Relaxed structures: SnSiGe2

In SnSiGe2, every Sn atom was replaced by C or Pb. Each began in the structure of SnSiGe2, and the atoms and the lattice relaxed within its symmetry.

SnSiGe2 (Pmm2), relaxed in r2SCAN (our DFT code):
{"group": "Pmm2", "cell": {"a": 4.114, "b": 4.135, "c": 5.866}, "sites": [["Ge", "1a", 0, 0, 0.5047], ["Ge", "1b", 0, 0.5, 0.2683], ["Si", "1c", 0.5, 0, 0.7321], ["Sn", "1d", 0.5, 0.5, 0.9948]]}

SnSiGe2 (Pmm2), relaxed in LDA (GPAW):
{"group": "Pmm2", "cell": {"a": 4.073, "b": 4.097, "c": 5.803}, "sites": [["Ge", "1a", 0, 0, 0.5044], ["Ge", "1b", 0, 0.5, 0.268], ["Si", "1c", 0.5, 0, 0.7329], ["Sn", "1d", 0.5, 0.5, 0.9948]]}

SnSiGe2 (Pmm2), relaxed in GAM (VASP):
{"group": "Pmm2", "cell": {"a": 4.196, "b": 4.221, "c": 5.992}, "sites": [["Ge", "1a", 0, 0, 0.508], ["Ge", "1b", 0, 0.5, 0.2675], ["Si", "1c", 0.5, 0, 0.7337], ["Sn", "1d", 0.5, 0.5, 0.9908]]}

SnSiGe2 (Pmm2), relaxed in LAK (VASP):
{"group": "Pmm2", "cell": {"a": 4.182, "b": 4.206, "c": 5.968}, "sites": [["Ge", "1a", 0, 0, 0.5058], ["Ge", "1b", 0, 0.5, 0.2677], ["Si", "1c", 0.5, 0, 0.7327], ["Sn", "1d", 0.5, 0.5, 0.9938]]}

SnSiGe2 (Pmm2), relaxed in HSE06 (our DFT code):
{"group": "Pmm2", "cell": {"a": 4.117, "b": 4.134, "c": 5.866}, "sites": [["Ge", "1a", 0, 0, 0.5049], ["Ge", "1b", 0, 0.5, 0.2679], ["Si", "1c", 0.5, 0, 0.7325], ["Sn", "1d", 0.5, 0.5, 0.9947]]}

SnSiGe2 (Pmm2), relaxed in HISS (our DFT code):
{"group": "Pmm2", "cell": {"a": 4.091, "b": 4.106, "c": 5.828}, "sites": [["Ge", "1a", 0, 0, 0.5045], ["Ge", "1b", 0, 0.5, 0.2678], ["Si", "1c", 0.5, 0, 0.7325], ["Sn", "1d", 0.5, 0.5, 0.9952]]}

CSiGe2 (Pmm2), relaxed in r2SCAN (our DFT code):
{"group": "Pmm2", "cell": {"a": 3.196, "b": 3.769, "c": 5.289}, "sites": [["C", "1d", 0.5, 0.5, 0.0055], ["Ge", "1a", 0, 0, 0.4681], ["Ge", "1c", 0.5, 0, 0.8263], ["Si", "1b", 0, 0.5, 0.2]]}

CSiGe2 (Pmm2), relaxed in PBEsol (our DFT code):
{"group": "Pmm2", "cell": {"a": 3.174, "b": 3.766, "c": 5.288}, "sites": [["C", "1d", 0.5, 0.5, 0.0038], ["Ge", "1a", 0, 0, 0.4676], ["Ge", "1c", 0.5, 0, 0.8294], ["Si", "1b", 0, 0.5, 0.1992]]}

CSiGe2 (Pmm2), relaxed in LDA (GPAW):
{"group": "Pmm2", "cell": {"a": 3.157, "b": 3.742, "c": 5.259}, "sites": [["C", "1d", 0.5, 0.5, 0.0039], ["Ge", "1a", 0, 0, 0.4682], ["Ge", "1c", 0.5, 0, 0.8288], ["Si", "1b", 0, 0.5, 0.1991]]}

CSiGe2 (Pmm2), relaxed in GAM (VASP):
{"group": "Pmm2", "cell": {"a": 3.195, "b": 3.821, "c": 5.389}, "sites": [["C", "1d", 0.5, 0.5, 0.0091], ["Ge", "1a", 0, 0, 0.4628], ["Ge", "1c", 0.5, 0, 0.8312], ["Si", "1b", 0, 0.5, 0.1969]]}

CSiGe2 (Pmm2), relaxed in HSE06 (our DFT code):
{"group": "Pmm2", "cell": {"a": 3.154, "b": 3.782, "c": 5.308}, "sites": [["C", "1d", 0.5, 0.5, 0.0032], ["Ge", "1a", 0, 0, 0.466], ["Ge", "1c", 0.5, 0, 0.8319], ["Si", "1b", 0, 0.5, 0.1989]]}

CSiGe2 (Pmm2), relaxed in HISS (our DFT code):
{"group": "Pmm2", "cell": {"a": 3.143, "b": 3.752, "c": 5.275}, "sites": [["C", "1d", 0.5, 0.5, 0.0034], ["Ge", "1a", 0, 0, 0.4666], ["Ge", "1c", 0.5, 0, 0.8309], ["Si", "1b", 0, 0.5, 0.1991]]}

PbSiGe2 (Pmm2), relaxed in r2SCAN (our DFT code):
{"group": "Pmm2", "cell": {"a": 4.156, "b": 4.195, "c": 6.001}, "sites": [["Ge", "1a", 0, 0, 0.5046], ["Ge", "1b", 0, 0.5, 0.276], ["Pb", "1d", 0.5, 0.5, 0.9939], ["Si", "1c", 0.5, 0, 0.7255]]}

PbSiGe2 (Pmm2), relaxed in LDA (GPAW):
{"group": "Pmm2", "cell": {"a": 4.112, "b": 4.152, "c": 5.927}, "sites": [["Ge", "1a", 0, 0, 0.5042], ["Ge", "1b", 0, 0.5, 0.2753], ["Pb", "1d", 0.5, 0.5, 0.994], ["Si", "1c", 0.5, 0, 0.7264]]}

PbSiGe2 (Pmm2), relaxed in GAM (VASP):
{"group": "Pmm2", "cell": {"a": 4.246, "b": 4.301, "c": 6.178}, "sites": [["Ge", "1a", 0, 0, 0.5083], ["Ge", "1b", 0, 0.5, 0.2769], ["Pb", "1d", 0.5, 0.5, 0.989], ["Si", "1c", 0.5, 0, 0.7257]]}

PbSiGe2 (Pmm2), relaxed in LAK (VASP):
{"group": "Pmm2", "cell": {"a": 4.233, "b": 4.281, "c": 6.138}, "sites": [["Ge", "1a", 0, 0, 0.5057], ["Ge", "1b", 0, 0.5, 0.2765], ["Pb", "1d", 0.5, 0.5, 0.9935], ["Si", "1c", 0.5, 0, 0.7243]]}

PbSiGe2 (Pmm2), relaxed in HSE06 (our DFT code):
{"group": "Pmm2", "cell": {"a": 4.16, "b": 4.191, "c": 5.981}, "sites": [["Ge", "1a", 0, 0, 0.5048], ["Ge", "1b", 0, 0.5, 0.2747], ["Pb", "1d", 0.5, 0.5, 0.994], ["Si", "1c", 0.5, 0, 0.7265]]}

PbSiGe2 (Pmm2), relaxed in HISS (our DFT code):
{"group": "Pmm2", "cell": {"a": 4.132, "b": 4.158, "c": 5.929}, "sites": [["Ge", "1a", 0, 0, 0.5046], ["Ge", "1b", 0, 0.5, 0.2741], ["Pb", "1d", 0.5, 0.5, 0.9945], ["Si", "1c", 0.5, 0, 0.7269]]}

PbSiGe2 (Pmm2), held on the lattice of SnSiGe2, relaxed in r2SCAN (our DFT code):
{"group": "Pmm2", "cell": {"a": 4.116, "b": 4.135, "c": 5.862}, "sites": [["Ge", "1a", 0, 0, 0.5049], ["Ge", "1b", 0, 0.5, 0.2761], ["Pb", "1d", 0.5, 0.5, 0.9942], ["Si", "1c", 0.5, 0, 0.7248]]}

PbSiGe2 (Pmm2), held on the lattice of SnSiGe2, relaxed in LDA (GPAW):
{"group": "Pmm2", "cell": {"a": 4.073, "b": 4.1, "c": 5.799}, "sites": [["Ge", "1a", 0, 0, 0.5044], ["Ge", "1b", 0, 0.5, 0.2755], ["Pb", "1d", 0.5, 0.5, 0.9943], ["Si", "1c", 0.5, 0, 0.7258]]}

PbSiGe2 (Pmm2), held on the lattice of SnSiGe2, relaxed in GAM (VASP):
{"group": "Pmm2", "cell": {"a": 4.199, "b": 4.222, "c": 5.989}, "sites": [["Ge", "1a", 0, 0, 0.5082], ["Ge", "1b", 0, 0.5, 0.2763], ["Pb", "1d", 0.5, 0.5, 0.9905], ["Si", "1c", 0.5, 0, 0.725]]}

PbSiGe2 (Pmm2), held on the lattice of SnSiGe2, relaxed in HSE06 (our DFT code):
{"group": "Pmm2", "cell": {"a": 4.117, "b": 4.134, "c": 5.862}, "sites": [["Ge", "1a", 0, 0, 0.505], ["Ge", "1b", 0, 0.5, 0.2749], ["Pb", "1d", 0.5, 0.5, 0.9942], ["Si", "1c", 0.5, 0, 0.7259]]}

PbSiGe2 (Pmm2), held on the lattice of SnSiGe2, relaxed in HISS (our DFT code):
{"group": "Pmm2", "cell": {"a": 4.092, "b": 4.107, "c": 5.826}, "sites": [["Ge", "1a", 0, 0, 0.5048], ["Ge", "1b", 0, 0.5, 0.2743], ["Pb", "1d", 0.5, 0.5, 0.9946], ["Si", "1c", 0.5, 0, 0.7263]]}
